Relaxed structures: Ti5Si3

In Ti5Si3, one Si atom in 12 (10-fold site) was replaced by Ge or Sn. All runs used one cell of 32 atoms, in which the atoms and the lattice relaxed.

Ti5Si3 (I4/mcm), relaxed in r2SCAN:
{"group": "I4/mcm", "cell": {"a": 6.542, "c": 11.444}, "sites": [["Si", "4a", 0, 0, 0.25], ["Si", "8h", 0.1307, 0.3693, 0], ["Ti", "4c", 0, 0, 0], ["Ti", "16l", 0.1641, 0.3359, 0.349]]}

Ti5Si3 (I4/mcm), relaxed in PBEsol:
{"group": "I4/mcm", "cell": {"a": 6.512, "c": 11.3}, "sites": [["Si", "4a", 0, 0, 0.25], ["Si", "8h", 0.1313, 0.3687, 0.5], ["Ti", "4c", 0, 0, 0], ["Ti", "16l", 0.1638, 0.3362, 0.1518]]}

Ti5Si3 (I4/mcm), relaxed in r2SCAN+rVV10:
{"group": "I4/mcm", "cell": {"a": 6.532, "c": 11.4}, "sites": [["Si", "4a", 0, 0, 0.25], ["Si", "8h", 0.1308, 0.3692, 0], ["Ti", "4c", 0, 0, 0], ["Ti", "16l", 0.1639, 0.3361, 0.3487]]}

Ti5Si3 (started in I4/mcm), relaxed in HSE06:
{"group": "Fmmm", "cell": {"a": 9.218, "b": 9.22, "c": 11.389}, "sites": [["Si", "8f", 0.25, 0.25, 0.25], ["Si", "8g", 0.1314, 0, 0], ["Si", "8h", 0, 0.1314, 0.5], ["Ti", "8e", 0.25, 0.25, 0], ["Ti", "16m", 0, 0.1635, 0.1515], ["Ti", "16n", 0.1635, 0, 0.3486]]}

Ti5Si3 (started in I4/mcm), relaxed in HSE12s:
{"group": "Fmmm", "cell": {"a": 9.188, "b": 9.191, "c": 11.427}, "sites": [["Si", "8f", 0.25, 0.25, 0.25], ["Si", "8g", 0.1315, 0, 0], ["Si", "8h", 0, 0.1316, 0.5], ["Ti", "8e", 0.25, 0.25, 0], ["Ti", "16m", 0, 0.1636, 0.1513], ["Ti", "16n", 0.1635, 0, 0.3487]]}

Ge substituting for Si (10-fold site) in Ti5Si3 (I4/mcm), 1 in 12, relaxed in r2SCAN:
{"group": "C222", "cell": {"a": 9.26, "b": 11.459, "c": 9.26}, "sites": [["Ge", "2b", 0, 0.5, 0], ["Si", "2a", 0, 0, 0], ["Si", "2c", 0, 0.5, 0.5], ["Si", "2d", 0, 0, 0.5], ["Si", "4k", 0.25, 0.25, 0.6186], ["Si", "4k", 0.25, 0.25, 0.8802], ["Si", "8l", 0.1192, 0.2506, 0.2502], ["Ti", "4g", 0, 0.2497, 0], ["Ti", "4h", 0, 0.2499, 0.5], ["Ti", "8l", 0.0856, 0.0993, 0.75], ["Ti", "8l", 0.0866, 0.4007, 0.7473], ["Ti", "8l", 0.2473, 0.0998, 0.086], ["Ti", "8l", 0.2499, 0.0988, 0.4138]]}

Ge substituting for Si (10-fold site) in Ti5Si3 (I4/mcm), 1 in 12, relaxed in PBEsol:
{"group": "C222", "cell": {"a": 9.217, "b": 11.315, "c": 9.217}, "sites": [["Ge", "2b", 0, 0.5, 0], ["Si", "2a", 0, 0, 0], ["Si", "2c", 0, 0.5, 0.5], ["Si", "2d", 0, 0, 0.5], ["Si", "4k", 0.25, 0.25, 0.6181], ["Si", "4k", 0.25, 0.25, 0.8809], ["Si", "8l", 0.1186, 0.2505, 0.2502], ["Ti", "4g", 0, 0.2495, 0], ["Ti", "4h", 0, 0.2499, 0.5], ["Ti", "8l", 0.086, 0.0985, 0.75], ["Ti", "8l", 0.0867, 0.4014, 0.7477], ["Ti", "8l", 0.2477, 0.099, 0.0862], ["Ti", "8l", 0.25, 0.0981, 0.4136]]}

Ge substituting for Si (10-fold site) in Ti5Si3 (I4/mcm), 1 in 12, relaxed in r2SCAN+rVV10:
{"group": "C222", "cell": {"a": 9.247, "b": 11.413, "c": 9.247}, "sites": [["Ge", "2b", 0, 0.5, 0], ["Si", "2a", 0, 0, 0], ["Si", "2c", 0, 0.5, 0.5], ["Si", "2d", 0, 0, 0.5], ["Si", "4k", 0.25, 0.25, 0.6186], ["Si", "4k", 0.25, 0.25, 0.8803], ["Si", "8l", 0.1191, 0.2506, 0.2502], ["Ti", "4g", 0, 0.2497, 0], ["Ti", "4h", 0, 0.2499, 0.5], ["Ti", "8l", 0.0858, 0.099, 0.75], ["Ti", "8l", 0.0868, 0.401, 0.7475], ["Ti", "8l", 0.2474, 0.0995, 0.0862], ["Ti", "8l", 0.2499, 0.0985, 0.4136]]}

Ge substituting for Si (10-fold site) in Ti5Si3 (I4/mcm), 1 in 12, relaxed in HSE06:
{"group": "C222", "cell": {"a": 9.229, "b": 11.403, "c": 9.227}, "sites": [["Ge", "2b", 0, 0.5, 0], ["Si", "2a", 0, 0, 0], ["Si", "2c", 0, 0.5, 0.5], ["Si", "2d", 0, 0, 0.5], ["Si", "4k", 0.25, 0.25, 0.6178], ["Si", "4k", 0.25, 0.25, 0.8808], ["Si", "8l", 0.1184, 0.2507, 0.2504], ["Ti", "4g", 0, 0.2498, 0], ["Ti", "4h", 0, 0.2499, 0.5], ["Ti", "8l", 0.086, 0.099, 0.75], ["Ti", "8l", 0.0873, 0.4013, 0.7471], ["Ti", "8l", 0.2471, 0.0995, 0.0865], ["Ti", "8l", 0.2499, 0.0983, 0.4132]]}

Ge substituting for Si (10-fold site) in Ti5Si3 (I4/mcm), 1 in 12, relaxed in HSE12s:
{"group": "C222", "cell": {"a": 9.201, "b": 11.439, "c": 9.199}, "sites": [["Ge", "2b", 0, 0.5, 0], ["Si", "2a", 0, 0, 0], ["Si", "2c", 0, 0.5, 0.5], ["Si", "2d", 0, 0, 0.5], ["Si", "4k", 0.25, 0.25, 0.6178], ["Si", "4k", 0.25, 0.25, 0.881], ["Si", "8l", 0.1183, 0.2508, 0.2503], ["Ti", "4g", 0, 0.2502, 0], ["Ti", "4h", 0, 0.2498, 0.5], ["Ti", "8l", 0.0858, 0.0991, 0.7502], ["Ti", "8l", 0.0873, 0.4012, 0.747], ["Ti", "8l", 0.2467, 0.0995, 0.0866], ["Ti", "8l", 0.25, 0.0985, 0.4133]]}

Sn substituting for Si (10-fold site) in Ti5Si3 (I4/mcm), 1 in 12, relaxed in r2SCAN:
{"group": "C222", "cell": {"a": 9.293, "b": 11.57, "c": 9.294}, "sites": [["Si", "2a", 0, 0, 0], ["Si", "2c", 0, 0.5, 0.5], ["Si", "2d", 0, 0, 0.5], ["Si", "4k", 0.25, 0.25, 0.6169], ["Si", "4k", 0.25, 0.25, 0.879], ["Si", "8l", 0.1189, 0.2522, 0.2509], ["Sn", "2b", 0, 0.5, 0], ["Ti", "4g", 0, 0.2475, 0], ["Ti", "4h", 0, 0.2496, 0.5], ["Ti", "8l", 0.0841, 0.1005, 0.7497], ["Ti", "8l", 0.0884, 0.3993, 0.7396], ["Ti", "8l", 0.2397, 0.1025, 0.0869], ["Ti", "8l", 0.2496, 0.0987, 0.4141]]}

Sn substituting for Si (10-fold site) in Ti5Si3 (I4/mcm), 1 in 12, relaxed in PBEsol:
{"group": "C222", "cell": {"a": 9.252, "b": 11.415, "c": 9.253}, "sites": [["Si", "2a", 0, 0, 0], ["Si", "2c", 0, 0.5, 0.5], ["Si", "2d", 0, 0, 0.5], ["Si", "4k", 0.25, 0.25, 0.6162], ["Si", "4k", 0.25, 0.25, 0.8797], ["Si", "8l", 0.1183, 0.2521, 0.2509], ["Sn", "2b", 0, 0.5, 0], ["Ti", "4g", 0, 0.2469, 0], ["Ti", "4h", 0, 0.2497, 0.5], ["Ti", "8l", 0.0847, 0.0998, 0.7495], ["Ti", "8l", 0.0885, 0.4001, 0.7401], ["Ti", "8l", 0.2403, 0.1017, 0.0871], ["Ti", "8l", 0.2496, 0.098, 0.4137]]}

Sn substituting for Si (10-fold site) in Ti5Si3 (I4/mcm), 1 in 12, relaxed in r2SCAN+rVV10:
{"group": "C222", "cell": {"a": 9.279, "b": 11.523, "c": 9.28}, "sites": [["Si", "2a", 0, 0, 0], ["Si", "2c", 0, 0.5, 0.5], ["Si", "2d", 0, 0, 0.5], ["Si", "4k", 0.25, 0.25, 0.6168], ["Si", "4k", 0.25, 0.25, 0.8792], ["Si", "8l", 0.1188, 0.2523, 0.2509], ["Sn", "2b", 0, 0.5, 0], ["Ti", "4g", 0, 0.2474, 0], ["Ti", "4h", 0, 0.2496, 0.5], ["Ti", "8l", 0.0843, 0.1003, 0.7497], ["Ti", "8l", 0.0887, 0.3997, 0.7398], ["Ti", "8l", 0.2399, 0.1021, 0.0871], ["Ti", "8l", 0.2495, 0.0984, 0.4138]]}

Sn substituting for Si (10-fold site) in Ti5Si3 (I4/mcm), 1 in 12, relaxed in HSE06:
{"group": "C222", "cell": {"a": 9.253, "b": 11.532, "c": 9.252}, "sites": [["Si", "2a", 0, 0, 0], ["Si", "2c", 0, 0.5, 0.5], ["Si", "2d", 0, 0, 0.5], ["Si", "4k", 0.25, 0.25, 0.6159], ["Si", "4k", 0.25, 0.25, 0.88], ["Si", "8l", 0.1179, 0.2527, 0.251], ["Sn", "2b", 0, 0.5, 0], ["Ti", "4g", 0, 0.2482, 0], ["Ti", "4h", 0, 0.2496, 0.5], ["Ti", "8l", 0.0841, 0.1004, 0.7501], ["Ti", "8l", 0.0899, 0.4003, 0.7392], ["Ti", "8l", 0.2389, 0.102, 0.0877], ["Ti", "8l", 0.2496, 0.0981, 0.4132]]}

Sn substituting for Si (10-fold site) in Ti5Si3 (I4/mcm), 1 in 12, relaxed in HSE12s:
{"group": "C222", "cell": {"a": 9.226, "b": 11.56, "c": 9.227}, "sites": [["Si", "2a", 0, 0, 0], ["Si", "2c", 0, 0.5, 0.5], ["Si", "2d", 0, 0, 0.5], ["Si", "4k", 0.25, 0.25, 0.6159], ["Si", "4k", 0.25, 0.25, 0.8802], ["Si", "8l", 0.1178, 0.2526, 0.2508], ["Sn", "2b", 0, 0.5, 0], ["Ti", "4g", 0, 0.2487, 0], ["Ti", "4h", 0, 0.249, 0.5], ["Ti", "8l", 0.0841, 0.1004, 0.7505], ["Ti", "8l", 0.0898, 0.4001, 0.7388], ["Ti", "8l", 0.2385, 0.102, 0.0878], ["Ti", "8l", 0.25, 0.4016, 0.4135]]}
